Relaxed structures: ScTiCu4Al2

In ScTiCu4Al2, one Sc atom in 4 was replaced by Zr, Lu or Hf. All runs used one cell of 32 atoms, in which the atoms and the lattice relaxed.

ScTiCu4Al2 (Fddd), relaxed in r2SCAN:
{"group": "Fddd", "origin": 2, "cell": {"a": 8.578, "b": 8.583, "c": 12.13}, "sites": [["Al", "16g", 0.125, 0.125, 0.3718], ["Cu", "32h", 0.1173, 0.3672, 0.7499], ["Sc", "8a", 0.125, 0.125, 0.125], ["Ti", "8b", 0.125, 0.125, 0.625]]}

ScTiCu4Al2 (Fddd), relaxed in PBEsol:
{"group": "Fddd", "origin": 2, "cell": {"a": 8.537, "b": 8.542, "c": 12.081}, "sites": [["Al", "16g", 0.125, 0.125, 0.3715], ["Cu", "32h", 0.1174, 0.3672, 0.7499], ["Sc", "8a", 0.125, 0.125, 0.125], ["Ti", "8b", 0.125, 0.125, 0.625]]}

ScTiCu4Al2 (Fddd), relaxed in HSE06:
{"group": "Fddd", "origin": 2, "cell": {"a": 8.632, "b": 8.637, "c": 12.185}, "sites": [["Al", "16g", 0.125, 0.125, 0.3719], ["Cu", "32h", 0.1174, 0.3673, 0.7499], ["Sc", "8a", 0.125, 0.125, 0.125], ["Ti", "8b", 0.125, 0.125, 0.625]]}

ScTiCu4Al2 (Fddd), relaxed in HISS:
{"group": "Fddd", "origin": 2, "cell": {"a": 8.612, "b": 8.617, "c": 12.155}, "sites": [["Al", "16g", 0.125, 0.125, 0.3719], ["Cu", "32h", 0.1174, 0.3672, 0.7499], ["Sc", "8a", 0.125, 0.125, 0.125], ["Ti", "8b", 0.125, 0.125, 0.625]]}

Zr substituting for Sc in ScTiCu4Al2 (Fddd), 1 in 4, relaxed in r2SCAN:
{"group": "C222", "cell": {"a": 8.582, "b": 12.166, "c": 8.583}, "sites": [["Al", "4g", 0, 0.2528, 0], ["Al", "4h", 0, 0.2464, 0.5], ["Al", "8l", 0.2497, 0.0031, 0.2506], ["Cu", "8l", 0.0075, 0.1247, 0.7574], ["Cu", "8l", 0.0078, 0.3739, 0.7402], ["Cu", "8l", 0.2401, 0.126, 0.9921], ["Cu", "8l", 0.2425, 0.3749, 0.5072], ["Sc", "2d", 0, 0, 0.5], ["Sc", "4k", 0.25, 0.25, 0.2496], ["Ti", "2a", 0, 0, 0], ["Ti", "2c", 0, 0.5, 0.5], ["Ti", "4k", 0.25, 0.25, 0.7495], ["Zr", "2b", 0, 0.5, 0]]}

Zr substituting for Sc in ScTiCu4Al2 (Fddd), 1 in 4, relaxed in PBEsol:
{"group": "C222", "cell": {"a": 8.541, "b": 12.117, "c": 8.543}, "sites": [["Al", "4g", 0, 0.2532, 0], ["Al", "4h", 0, 0.2461, 0.5], ["Al", "8l", 0.2497, 0.0033, 0.2506], ["Cu", "8l", 0.0074, 0.1247, 0.7574], ["Cu", "8l", 0.0077, 0.3739, 0.7403], ["Cu", "8l", 0.2403, 0.126, 0.9922], ["Cu", "8l", 0.2426, 0.3749, 0.5071], ["Sc", "2d", 0, 0, 0.5], ["Sc", "4k", 0.25, 0.25, 0.2497], ["Ti", "2a", 0, 0, 0], ["Ti", "2c", 0, 0.5, 0.5], ["Ti", "4k", 0.25, 0.25, 0.7494], ["Zr", "2b", 0, 0.5, 0]]}

Zr substituting for Sc in ScTiCu4Al2 (Fddd), 1 in 4, relaxed in HSE06:
{"group": "C222", "cell": {"a": 8.629, "b": 12.224, "c": 8.63}, "sites": [["Al", "4g", 0, 0.253, 0], ["Al", "4h", 0, 0.2466, 0.5], ["Al", "8l", 0.2499, 0.497, 0.2502], ["Cu", "8l", 0.0074, 0.1247, 0.7572], ["Cu", "8l", 0.0076, 0.374, 0.7406], ["Cu", "8l", 0.2404, 0.1259, 0.9924], ["Cu", "8l", 0.2428, 0.3749, 0.5071], ["Sc", "2d", 0, 0, 0.5], ["Sc", "4k", 0.25, 0.25, 0.2496], ["Ti", "2a", 0, 0, 0], ["Ti", "2c", 0, 0.5, 0.5], ["Ti", "4k", 0.25, 0.25, 0.7496], ["Zr", "2b", 0, 0.5, 0]]}

Zr substituting for Sc in ScTiCu4Al2 (Fddd), 1 in 4, relaxed in HISS:
{"group": "C222", "cell": {"a": 8.608, "b": 12.197, "c": 8.61}, "sites": [["Al", "4g", 0, 0.253, 0], ["Al", "4h", 0, 0.2466, 0.5], ["Al", "8l", 0.2499, 0.497, 0.2502], ["Cu", "8l", 0.0074, 0.1247, 0.7573], ["Cu", "8l", 0.0077, 0.3739, 0.7403], ["Cu", "8l", 0.2401, 0.1259, 0.9923], ["Cu", "8l", 0.2427, 0.3749, 0.5072], ["Sc", "2d", 0, 0, 0.5], ["Sc", "4k", 0.25, 0.25, 0.2495], ["Ti", "2a", 0, 0, 0], ["Ti", "2c", 0, 0.5, 0.5], ["Ti", "4k", 0.25, 0.25, 0.7497], ["Zr", "2b", 0, 0.5, 0]]}

Lu substituting for Sc in ScTiCu4Al2 (Fddd), 1 in 4, relaxed in r2SCAN:
{"group": "C222", "cell": {"a": 8.602, "b": 12.178, "c": 8.607}, "sites": [["Al", "4g", 0, 0.2528, 0], ["Al", "4h", 0, 0.2453, 0.5], ["Al", "8l", 0.2488, 0.0032, 0.2514], ["Cu", "8l", 0.0076, 0.1249, 0.7579], ["Cu", "8l", 0.0079, 0.373, 0.7374], ["Cu", "8l", 0.2381, 0.1269, 0.9917], ["Cu", "8l", 0.2417, 0.3747, 0.5076], ["Lu", "2b", 0, 0.5, 0], ["Sc", "2d", 0, 0, 0.5], ["Sc", "4k", 0.25, 0.25, 0.2498], ["Ti", "2a", 0, 0, 0], ["Ti", "2c", 0, 0.5, 0.5], ["Ti", "4k", 0.25, 0.25, 0.7497]]}

Lu substituting for Sc in ScTiCu4Al2 (Fddd), 1 in 4, relaxed in PBEsol:
{"group": "C222", "cell": {"a": 8.561, "b": 12.128, "c": 8.566}, "sites": [["Al", "4g", 0, 0.2533, 0], ["Al", "4h", 0, 0.2449, 0.5], ["Al", "8l", 0.2488, 0.0034, 0.2513], ["Cu", "8l", 0.0075, 0.1249, 0.7579], ["Cu", "8l", 0.0078, 0.373, 0.7374], ["Cu", "8l", 0.2381, 0.127, 0.9919], ["Cu", "8l", 0.2417, 0.3747, 0.5074], ["Lu", "2b", 0, 0.5, 0], ["Sc", "2d", 0, 0, 0.5], ["Sc", "4k", 0.25, 0.25, 0.2498], ["Ti", "2a", 0, 0, 0], ["Ti", "2c", 0, 0.5, 0.5], ["Ti", "4k", 0.25, 0.25, 0.7496]]}

Lu substituting for Sc in ScTiCu4Al2 (Fddd), 1 in 4, relaxed in HSE06:
{"group": "C222", "cell": {"a": 8.662, "b": 12.232, "c": 8.667}, "sites": [["Al", "4g", 0, 0.2525, 0], ["Al", "4h", 0, 0.2453, 0.5], ["Al", "8l", 0.2486, 0.0031, 0.2516], ["Cu", "8l", 0.0074, 0.1249, 0.7575], ["Cu", "8l", 0.0078, 0.3728, 0.7371], ["Cu", "8l", 0.2379, 0.1271, 0.9918], ["Cu", "8l", 0.242, 0.3747, 0.5073], ["Lu", "2b", 0, 0.5, 0], ["Sc", "2d", 0, 0, 0.5], ["Sc", "4k", 0.25, 0.25, 0.2498], ["Ti", "2a", 0, 0, 0], ["Ti", "2c", 0, 0.5, 0.5], ["Ti", "4k", 0.25, 0.25, 0.7496]]}

Lu substituting for Sc in ScTiCu4Al2 (Fddd), 1 in 4, relaxed in HISS:
{"group": "C222", "cell": {"a": 8.64, "b": 12.207, "c": 8.645}, "sites": [["Al", "4g", 0, 0.2524, 0], ["Al", "4h", 0, 0.2454, 0.5], ["Al", "8l", 0.2486, 0.0031, 0.2516], ["Cu", "8l", 0.0075, 0.1249, 0.7576], ["Cu", "8l", 0.0079, 0.3729, 0.7371], ["Cu", "8l", 0.2379, 0.127, 0.9917], ["Cu", "8l", 0.2419, 0.3747, 0.5075], ["Lu", "2b", 0, 0.5, 0], ["Sc", "2d", 0, 0, 0.5], ["Sc", "4k", 0.25, 0.25, 0.2497], ["Ti", "2a", 0, 0, 0], ["Ti", "2c", 0, 0.5, 0.5], ["Ti", "4k", 0.25, 0.25, 0.7497]]}

Hf substituting for Sc in ScTiCu4Al2 (Fddd), 1 in 4, relaxed in r2SCAN:
{"group": "C222", "cell": {"a": 8.573, "b": 12.155, "c": 8.575}, "sites": [["Al", "4g", 0, 0.2527, 0], ["Al", "4h", 0, 0.247, 0.5], ["Al", "8l", 0.2499, 0.0032, 0.2502], ["Cu", "8l", 0.0076, 0.1247, 0.7575], ["Cu", "8l", 0.0078, 0.375, 0.7425], ["Cu", "8l", 0.2423, 0.1252, 0.9922], ["Cu", "8l", 0.2427, 0.375, 0.5074], ["Hf", "2b", 0, 0.5, 0], ["Sc", "2d", 0, 0, 0.5], ["Sc", "4k", 0.25, 0.25, 0.25], ["Ti", "2a", 0, 0, 0], ["Ti", "2c", 0, 0.5, 0.5], ["Ti", "4k", 0.25, 0.25, 0.7493]]}

Hf substituting for Sc in ScTiCu4Al2 (Fddd), 1 in 4, relaxed in PBEsol:
{"group": "C222", "cell": {"a": 8.534, "b": 12.108, "c": 8.536}, "sites": [["Al", "4g", 0, 0.2528, 0], ["Al", "4h", 0, 0.2467, 0.5], ["Al", "8l", 0.2498, 0.0034, 0.2504], ["Cu", "8l", 0.0075, 0.1248, 0.7574], ["Cu", "8l", 0.0076, 0.3749, 0.7425], ["Cu", "8l", 0.2424, 0.1252, 0.9923], ["Cu", "8l", 0.2427, 0.375, 0.5073], ["Hf", "2b", 0, 0.5, 0], ["Sc", "2d", 0, 0, 0.5], ["Sc", "4k", 0.25, 0.25, 0.25], ["Ti", "2a", 0, 0, 0], ["Ti", "2c", 0, 0.5, 0.5], ["Ti", "4k", 0.25, 0.25, 0.7492]]}

Hf substituting for Sc in ScTiCu4Al2 (Fddd), 1 in 4, relaxed in HSE06:
{"group": "C222", "cell": {"a": 8.623, "b": 12.213, "c": 8.626}, "sites": [["Al", "4g", 0, 0.2528, 0], ["Al", "4h", 0, 0.247, 0.5], ["Al", "8l", 0.2499, 0.497, 0.25], ["Cu", "8l", 0.0074, 0.1247, 0.7573], ["Cu", "8l", 0.0076, 0.3747, 0.7423], ["Cu", "8l", 0.242, 0.1254, 0.9925], ["Cu", "8l", 0.2428, 0.375, 0.5072], ["Hf", "2b", 0, 0.5, 0], ["Sc", "2d", 0, 0, 0.5], ["Sc", "4k", 0.25, 0.25, 0.2499], ["Ti", "2a", 0, 0, 0], ["Ti", "2c", 0, 0.5, 0.5], ["Ti", "4k", 0.25, 0.25, 0.7492]]}

Hf substituting for Sc in ScTiCu4Al2 (Fddd), 1 in 4, relaxed in HISS:
{"group": "C222", "cell": {"a": 8.601, "b": 12.186, "c": 8.604}, "sites": [["Al", "4g", 0, 0.253, 0], ["Al", "4h", 0, 0.247, 0.5], ["Al", "8l", 0.2498, 0.4969, 0.2499], ["Cu", "8l", 0.0075, 0.1247, 0.7574], ["Cu", "8l", 0.0077, 0.3747, 0.7421], ["Cu", "8l", 0.2418, 0.1254, 0.9924], ["Cu", "8l", 0.2427, 0.375, 0.5073], ["Hf", "2b", 0, 0.5, 0], ["Sc", "2d", 0, 0, 0.5], ["Sc", "4k", 0.25, 0.25, 0.2499], ["Ti", "2a", 0, 0, 0], ["Ti", "2c", 0, 0.5, 0.5], ["Ti", "4k", 0.25, 0.25, 0.7493]]}
